Computed properties of Cr2PtAu5 (I4/mmm)

Cr2PtAu5 was modelled from CrIr3 (Pm-3m) by replacing 83.3% of the Ir by Au in an ordered pattern, then replacing Ir by Pt.

Structure relaxed by r2SCAN in our DFT code. Also run on that structure: PBEsol+SOC (VASP). Relaxed separately: the hybrid HSE06 (our DFT code) and PBEsol (our DFT code).

Computing times, on virtual CPUs of a shared AMD EPYC server
Method | k-points | One run
r2SCAN (our DFT code) | 10×10×10 | 93 s on 2 CPUs
PBEsol (our DFT code) | 10×10×10 | 93 s on 1 CPU
PBEsol+SOC (VASP) | 10×10×10 | not given
OFR2 (VASP) | 10×10×10 | not given
r2SCAN+rVV10 (our DFT code) | 10×10×10 | 52 s on 2 CPUs
HSE06 (our DFT code) | 8×8×8 | 54 s on 16 CPUs
PBEsol+DMFT (w2dynamics) | 8×8×8 | not given
One run is the wall time to compute the 8-atom cell from scratch, at fixed geometry with those k-points, plus any analysis of its bands, orbitals and charges, which differs between methods. DMFT's k-points and times are for primitive cells, which can have fewer atoms, and one run covers its bands and all the iterations of its loop.

HSE06 tends to make a metal's bands too wide and its moments too large, so a GGA is often nearer to measurement. The density of states is a broadened average over interpolated bands, and can be 20% or more from the value at the Fermi level itself. Bulk Cr2PtAu5 was computed with parallel spins. At its relaxed geometry under PBEsol, the lower of two antiparallel starts ends about 30 meV per magnetic atom higher, and no other order was tried.

The crystal is tetragonal (I4/mmm). Its primitive cell in POSCAR format:
Cr2PtAu5
1.0
-4.0157 4.0679 0
-4.0157 0 4.0679
4.0157 0 4.0679
Cr Au Pt
2 5 1
Direct
0 0 0
0 0.5 0.5
0.5 0 0.5
0 0 0.5
0 0.5 0
0.5 0.5 0.5
0.5 0 0
0.5 0.5 0

Property | r2SCAN | HSE06 | PBEsol | PBEsol+SOC
Formation energy (eV/atom) | −0.098 | −0.156 | 0.068 | n/a
Spin moment per atom (μB) | 1.12 | 1.17 | 1.09 | 1.09
Volume per atom (Å³) | 16.61 | 16.75 | 16.10 | n/a
Bulk modulus (GPa) | n/a | n/a | 174 | n/a
Density of states at E_F (states/eV per atom) | 0.42 | 0.24 | 0.54 | 0.56
Shear modulus (GPa) | n/a | n/a | 44 | n/a
Debye temperature from elasticity (K) | n/a | n/a | 217 | n/a
Highest phonon at Γ (cm⁻¹) | 197 | n/a | 203 | n/a

It has no band gap in r2SCAN. It has none in HSE06 either. The machine-learned potential PET-OMat-S disagrees on the bulk modulus, giving 117 GPa. Dynamical mean-field theory (PBEsol+DMFT in w2dynamics; U = 4.5 eV and J = 0.7 eV on Cr d) describes the paramagnet at 600 K. Such results depend on U and J. The paramagnet is a bad metal, in which d electrons of Cr scatter too strongly to form quasiparticles, so it has no mass enhancement. It has unscreened d moments of up to 4.4 μB.

At 0 K, r2SCAN finds no imaginary vibration at the zone centre.